Tetragonal BiMnVO6 from first principles

The starting structure is that of FeVSbO6 (P42nm), with Fe replaced by Mn, and Sb replaced by Bi.

Method
VASP relaxed the atoms and the lattice in PBE+U, with PBE PAW potentials (O, V_pv, Mn_pv, Bi), a 520 eV cutoff, Gaussian smearing of 0.05 eV, U = 3.25 eV on V d, U = 3.9 eV on Mn d and 5×5×3 k-points along the computed cell's own vectors. r2SCAN was run once at that geometry, with no U, from the same starting spins. The spins are collinear and spin–orbit coupling is left out, so no moment has an orbital part. An atom's moment is the part within a sphere round it, so the atoms' moments needn't add up to the cell's. In a test, such moments on V to Ni lay typically 0.2 to 0.4 μB from measured ordered moments. In a test, a search of spin orders like the one below ended with antiparallel spins for three in four known antiferromagnets, and with parallel ones for seven in eight ferromagnets.

Computing times, on virtual CPUs of a shared server
Method | k-points | Work | Runs | Total CPU time
PBE+U (VASP) | 5×5×3 | 1 cell of 18 atoms, relaxed | 4 | 54 min
r2SCAN (VASP) | 5×5×3 | 1 cell of 18 atoms, fixed geometry | 1 | 16 min
A total includes any relaxation, mostly from another method's geometry, and further runs for band edges, spin states, other properties or references, whose cells and meshes can differ.

A machine-learned potential finds that the relaxed structure, once disturbed, distorts and gains about 21 meV per atom or more. In a metal, r2SCAN tends to overstate moments. The PBE+U formation energy is against the pure elements, each relaxed by the same method but with no U on V or Mn. It includes the fitted corrections of Wang et al. (2021) that the Materials Project uses: −0.687 eV for each O, −1.700 eV for each V and −1.668 eV for each Mn. In a test on known compounds, such values lay typically 0.05 eV per atom from measured enthalpies, and over 0.18 in one case of ten. It doesn't show whether the crystal is stable against other compounds.

Results
Net spin moment of the 18-atom cell: PBE+U gives 7.83 μB, r2SCAN gives 6.65 μB
Formation energy: PBE+U gives −1.871 eV/atom
Volume: PBE+U gives 12.19 Å³ per atom

In PBE+U the state given has parallel spins, and no gap or one of under 0.1 eV. Its spins started with sizes of 3 μB on V and 5 μB on Mn. The crystal was first relaxed from a start with parallel spins, and one other pattern of signs was then tried at that geometry. The first state is the one given. The other had antiparallel spins that cancel, and lay 16 meV per atom of Mn above it. An order that wasn't tried may lie lower. The relaxation kept the symmetry of the atoms and their starting spins. Any distortions of under 0.02 Å were then averaged out. r2SCAN reached another spin state than PBE+U did.

Structure
The crystal is tetragonal (P42nm). Its 18-atom cell in POSCAR format:
BiMnVO6
1.0
4.8228 0 0
0 4.8228 0
0 0 9.4346
O V Mn Bi
12 2 2 2
Direct
0.6919 0.3081 0.1388
0.3081 0.6919 0.1388
0.8081 0.8081 0.6388
0.1919 0.1919 0.6388
0.7078 0.2922 0.5165
0.2922 0.7078 0.5165
0.7922 0.7922 0.0165
0.2078 0.2078 0.0165
0.6713 0.3287 0.8362
0.3287 0.6713 0.8362
0.8287 0.8287 0.3362
0.1713 0.1713 0.3362
0.5 0.5 0.0082
0 0 0.5082
0 0 0.1695
0.5 0.5 0.6695
0 0 0.8395
0.5 0.5 0.3395

Spin moments in μB, in the same order of atoms:
PBE+U: −0.03 −0.03 −0.03 −0.03 −0.04 −0.04 −0.04 −0.04 −0.05 −0.05 −0.05 −0.05 0.25 0.25 3.83 3.83 0.00 0.00
r2SCAN: −0.04 −0.04 −0.04 −0.04 −0.03 −0.03 −0.03 −0.03 −0.07 −0.07 −0.07 −0.07 0.14 0.14 3.42 3.42 −0.02 −0.02